Relaxed structures: TiSnSSe3

In TiSnSSe3, every Ti atom was replaced by Zr, Hf or Pt. Each began in the structure of TiSnSSe3, and the atoms and the lattice relaxed within its symmetry.

PtSnSSe3 (P3m1), relaxed in PBE+D3(BJ) (VASP):
{"group": "P3m1", "cell": {"a": 3.751, "c": 10.78}, "sites": [["Pt", "1b", "1/3", "2/3", 0.007], ["S", "1a", 0, 0, 0.113], ["Se", "1a", 0, 0, 0.648], ["Se", "1c", "2/3", "1/3", 0.3466], ["Se", "1c", "2/3", "1/3", 0.8892], ["Sn", "1b", "1/3", "2/3", 0.4962]]}

ZrSnSSe3 (P3m1), held on the lattice of TiSnSSe3, relaxed in PBE+D3(BJ) (VASP):
{"group": "P3m1", "cell": {"a": 3.653, "c": 11.755}, "sites": [["S", "1a", 0, 0, 0.1292], ["Se", "1a", 0, 0, 0.6381], ["Se", "1c", "2/3", "1/3", 0.3585], ["Se", "1c", "2/3", "1/3", 0.8677], ["Sn", "1b", "1/3", "2/3", 0.4981], ["Zr", "1b", "1/3", "2/3", 0.0085]]}
